Relaxed structures: Hf3TiP4

The outermost plane of P on both faces of a (11-20) film of Hf3TiP4 was replaced by As or Sb. The film has 32 atoms in its cell. They relaxed, at the in-plane lattice that an earlier step gave it.

A (11-20) film of Hf3TiP4, about 7 Å thick, relaxed in PBEsol:
32
Lattice="12.1191 0 0 0 6.2165 0 0 0 18.3836" pbc="T T F"
P 7.361 5.172 6.22
P 1.438 5.206 6.301
P 10.459 1.296 6.453
P 4.247 2.816 6.537
Hf 5.918 0.953 6.812
Hf 8.808 3.177 6.799
Hf 12.117 3.193 6.805
Ti 2.748 0.945 6.925
Hf 8.833 0.038 8.139
Hf 12.064 0.068 8.15
Hf 5.895 4.095 8.144
Ti 2.764 4.112 8.166
P 7.372 2.069 8.429
P 10.452 4.214 8.361
P 4.285 6.135 8.397
P 1.436 2.102 8.451
P 1.436 5.21 9.933
P 10.452 1.106 10.022
P 4.285 3.027 9.987
P 7.372 5.177 9.954
Ti 2.764 1.003 10.218
Hf 5.895 0.987 10.24
Hf 8.833 3.147 10.245
Hf 12.064 3.176 10.234
Ti 2.748 4.053 11.458
Hf 8.808 0.068 11.584
Hf 12.117 0.084 11.579
Hf 5.918 4.061 11.571
P 4.247 5.924 11.846
P 10.459 4.404 11.931
P 1.438 2.098 12.083
P 7.361 2.063 12.164

A (11-20) film of Hf3TiP4, about 7 Å thick, with As for the outermost P, relaxed in PBEsol:
32
Lattice="12.1191 0 0 0 6.2165 0 0 0 18.9443" pbc="T T F"
As 7.36 5.171 6.343
As 1.448 5.21 6.431
P 10.458 1.258 6.732
P 4.246 2.858 6.821
Hf 5.906 1.001 7.079
Hf 8.818 3.129 7.07
Hf 12.104 3.145 7.077
Ti 2.759 1 7.198
Hf 8.837 0.028 8.435
Hf 12.06 0.056 8.44
Hf 5.893 4.105 8.44
Ti 2.77 4.111 8.473
P 10.451 4.191 8.635
P 1.43 2.1 8.742
P 7.371 2.067 8.716
P 4.285 6.156 8.663
P 1.43 5.208 10.202
P 7.371 5.176 10.229
P 10.451 1.083 10.31
P 4.285 3.048 10.281
Ti 2.77 1.003 10.471
Hf 5.893 0.997 10.505
Hf 8.837 3.137 10.51
Hf 12.06 3.165 10.504
Ti 2.759 4.108 11.746
Hf 8.818 0.021 11.874
Hf 12.104 0.037 11.867
Hf 5.906 4.109 11.865
P 4.246 5.966 12.123
P 10.458 4.367 12.212
As 1.448 2.102 12.513
As 7.36 2.063 12.601

A (11-20) film of Hf3TiP4, about 7 Å thick, with Sb for the outermost P, relaxed in PBEsol:
32
Lattice="12.1191 0 0 0 6.2165 0 0 0 18.9443" pbc="T T F"
Sb 7.354 5.167 6.034
Sb 1.471 5.22 6.129
P 10.454 1.161 6.736
P 4.243 2.968 6.83
Hf 5.881 1.111 7.033
Hf 8.836 3.024 7.039
Hf 12.084 3.037 7.044
Ti 2.781 1.12 7.17
Hf 12.054 0.022 8.46
Ti 2.78 4.127 8.516
Hf 5.893 4.134 8.468
Hf 8.839 6.212 8.46
P 10.451 4.138 8.608
P 4.289 6.204 8.625
P 7.367 2.063 8.717
P 1.423 2.096 8.755
P 1.423 5.204 10.19
P 7.367 5.171 10.227
P 10.451 1.03 10.336
P 4.289 3.096 10.319
Ti 2.78 1.018 10.429
Hf 5.893 1.026 10.477
Hf 8.839 3.104 10.484
Hf 12.054 3.13 10.485
Ti 2.781 4.228 11.774
Hf 5.881 4.22 11.912
Hf 8.836 6.132 11.906
Hf 12.084 6.145 11.9
P 4.243 6.076 12.114
P 10.454 4.269 12.208
Sb 1.471 2.112 12.816
Sb 7.354 2.059 12.91
